Relaxed structures: La4YCu5

The amount of K in La4YCu5 was varied, by putting it in place of one La atom (14-fold site) in cells of 20 and 10 atoms. In each cell the atoms and the lattice relaxed.

La4YCu5 (P4/mmm), relaxed in LDA (our DFT code):
{"group": "P4/mmm", "cell": {"a": 3.48, "c": 17.835}, "sites": [["Cu", "1d", 0.5, 0.5, 0.5], ["Cu", "2h", 0.5, 0.5, 0.0857], ["Cu", "2h", 0.5, 0.5, 0.2968], ["La", "2g", 0, 0, 0.1943], ["La", "2g", 0, 0, 0.3983], ["Y", "1a", 0, 0, 0]]}

La4YCu5 (P4/mmm), relaxed in r2SCAN+rVV10 (our DFT code):
{"group": "P4/mmm", "cell": {"a": 3.564, "c": 18.16}, "sites": [["Cu", "1d", 0.5, 0.5, 0.5], ["Cu", "2h", 0.5, 0.5, 0.0861], ["Cu", "2h", 0.5, 0.5, 0.297], ["La", "2g", 0, 0, 0.1945], ["La", "2g", 0, 0, 0.3983], ["Y", "1a", 0, 0, 0]]}

La4YCu5 (P4/mmm), relaxed in HSE06 (our DFT code):
{"group": "P4/mmm", "cell": {"a": 3.625, "c": 18.417}, "sites": [["Cu", "1d", 0.5, 0.5, 0.5], ["Cu", "2h", 0.5, 0.5, 0.0877], ["Cu", "2h", 0.5, 0.5, 0.2967], ["La", "2g", 0, 0, 0.1942], ["La", "2g", 0, 0, 0.3984], ["Y", "1a", 0, 0, 0]]}

K substituting for La (14-fold site) in La4YCu5 (P4/mmm), 12.5% K, relaxed in r2SCAN (our DFT code):
20
Lattice="-3.6269 3.6269 0 -3.6269 -3.6269 0 3.6269 0 18.046" pbc="T T T"
Y 0 0 0.003
Cu -1.813 -1.813 1.365
Cu -1.813 1.813 1.365
La -3.627 0 3.522
K 0 0 3.508
Cu -1.813 -1.813 5.545
Cu -1.813 1.813 5.545
La 0 0 7.148
La -3.627 0 7.244
Cu -1.813 -1.813 9.008
Cu -1.813 1.813 9.008
La -3.627 0 10.829
La 0 0 10.907
Cu -1.813 -1.813 12.698
Cu -1.813 1.813 12.698
La -3.627 0 14.483
La 0 0 14.537
Cu -1.813 -1.813 16.511
Cu -1.813 1.813 16.511
Y 0 0 18.026

K substituting for La (14-fold site) in La4YCu5 (P4/mmm), 12.5% K, relaxed in PBEsol (VASP):
20
Lattice="-3.57 3.57 0 -3.57 -3.57 0 3.57 0 17.8117" pbc="T T T"
Cu -1.785 -1.785 1.38
Cu -1.785 1.785 1.38
La -3.57 0 3.482
K 0 0 3.465
Cu -1.785 -1.785 5.458
Cu -1.785 1.785 5.458
La -3.57 0 7.143
La 0 0 7.076
Cu -1.785 -1.785 8.888
Cu -1.785 1.785 8.888
La -3.57 0 10.668
La 0 0 10.777
Cu -1.785 -1.785 12.526
Cu -1.785 1.785 12.526
La -3.57 0 14.28
La 0 0 14.359
Cu -1.785 -1.785 16.287
Cu -1.785 1.785 16.287
Y -3.57 0 17.806
Y 0 0 17.795

K substituting for La (14-fold site) in La4YCu5 (P4/mmm), 12.5% K, relaxed in LDA (our DFT code):
20
Lattice="-3.5222 3.5222 0 -3.5222 -3.5222 0 3.5222 0 17.5758" pbc="T T T"
Y 0 0 0.005
Cu -1.761 -1.761 1.36
Cu -1.761 1.761 1.36
La -3.522 0 3.437
K 0 0 3.417
Cu -1.761 -1.761 5.373
Cu -1.761 1.761 5.373
La -3.522 0 7.046
La 0 0 6.967
Cu -1.761 -1.761 8.761
Cu -1.761 1.761 8.761
La -3.522 0 10.514
La 0 0 10.641
Cu -1.761 -1.761 12.36
Cu -1.761 1.761 12.36
La -3.522 0 14.087
La 0 0 14.178
Cu -1.761 -1.761 16.095
Cu -1.761 1.761 16.095
Y 0 0 17.565

K substituting for La (14-fold site) in La4YCu5 (P4/mmm), 12.5% K, relaxed in r2SCAN+rVV10 (our DFT code):
20
Lattice="-3.6029 3.6029 0 -3.6029 -3.6029 0 3.6029 0 17.9485" pbc="T T T"
Y 0 0 0.008
Cu -1.801 -1.801 1.375
Cu -1.801 1.801 1.375
La -3.603 0 3.503
K 0 0 3.492
Cu -1.801 -1.801 5.505
Cu -1.801 1.801 5.505
La 0 0 7.107
La -3.603 0 7.207
Cu -1.801 -1.801 8.958
Cu -1.801 1.801 8.958
La -3.603 0 10.771
La 0 0 10.843
Cu -1.801 -1.801 12.627
Cu -1.801 1.801 12.627
La -3.603 0 14.41
La 0 0 14.455
Cu -1.801 -1.801 16.415
Cu -1.801 1.801 16.415
Y 0 0 17.928

K substituting for La (14-fold site) in La4YCu5 (P4/mmm), 12.5% K, relaxed in HSE06 (our DFT code):
20
Lattice="-3.6661 3.6661 0 -3.6661 -3.6661 0 3.6661 0 18.2284" pbc="T T T"
Cu -1.833 -1.833 1.408
Cu -1.833 1.833 1.408
La -3.666 0 3.545
K 0 0 3.546
Cu -1.833 -1.833 5.592
Cu -1.833 1.833 5.592
La 0 0 7.232
La -3.666 0 7.323
Cu -1.833 -1.833 9.106
Cu -1.833 1.833 9.106
La -3.666 0 10.935
La 0 0 11.029
Cu -1.833 -1.833 12.829
Cu -1.833 1.833 12.829
La -3.666 0 14.626
La 0 0 14.69
Cu -1.833 -1.833 16.643
Cu -1.833 1.833 16.643
Y 0 0 18.205
Y 3.666 0 18.226

K substituting for La (14-fold site) in La4YCu5 (P4/mmm), 25% K, relaxed in r2SCAN (our DFT code):
10
Lattice="3.6452 0 0 0 3.6452 0 0 0 18.6613" pbc="T T T"
Cu 1.823 1.823 1.035
K 0 0 3.645
Cu 1.823 1.823 6.163
La 0 0 7.636
Cu 1.823 1.823 9.39
La 0 0 11.318
Cu 1.823 1.823 13.134
La 0 0 14.906
Cu 1.823 1.823 16.953
Y 0 0 18.459

K substituting for La (14-fold site) in La4YCu5 (P4/mmm), 25% K, relaxed in PBEsol (VASP):
10
Lattice="3.5849 0 0 0 3.5849 0 0 0 18.4493" pbc="T T T"
Cu 1.792 1.792 1.052
K 0 0 3.606
Cu 1.792 1.792 6.075
La 0 0 7.56
Cu 1.792 1.792 9.29
La 0 0 11.189
Cu 1.792 1.792 12.98
La 0 0 14.734
Cu 1.792 1.792 16.744
Y 0 0 18.241

K substituting for La (14-fold site) in La4YCu5 (P4/mmm), 25% K, relaxed in LDA (our DFT code):
10
Lattice="3.5364 0 0 0 3.5364 0 0 0 18.1354" pbc="T T T"
Cu 1.768 1.768 1.055
K 0 0 3.548
Cu 1.768 1.768 5.943
La 0 0 7.405
Cu 1.768 1.768 9.104
La 0 0 10.992
Cu 1.768 1.768 12.76
La 0 0 14.489
Cu 1.768 1.768 16.493
Y 0 0 17.955

K substituting for La (14-fold site) in La4YCu5 (P4/mmm), 25% K, relaxed in r2SCAN+rVV10 (our DFT code):
10
Lattice="3.6192 0 0 0 3.6192 0 0 0 18.5415" pbc="T T T"
Cu 1.81 1.81 1.058
K 0 0 3.622
Cu 1.81 1.81 6.096
La 0 0 7.58
Cu 1.81 1.81 9.329
La 0 0 11.242
Cu 1.81 1.81 13.047
La 0 0 14.816
Cu 1.81 1.81 16.84
Y 0 0 18.349

K substituting for La (14-fold site) in La4YCu5 (P4/mmm), 25% K, relaxed in HSE06 (our DFT code):
10
Lattice="3.6694 0 0 0 3.6694 0 0 0 19.0119" pbc="T T T"
Cu 1.835 1.835 1.091
K 0 0 3.702
Cu 1.835 1.835 6.233
La 0 0 7.799
Cu 1.835 1.835 9.613
La 0 0 11.538
Cu 1.835 1.835 13.381
La 0 0 15.184
Cu 1.835 1.835 17.234
Y 0 0 18.79
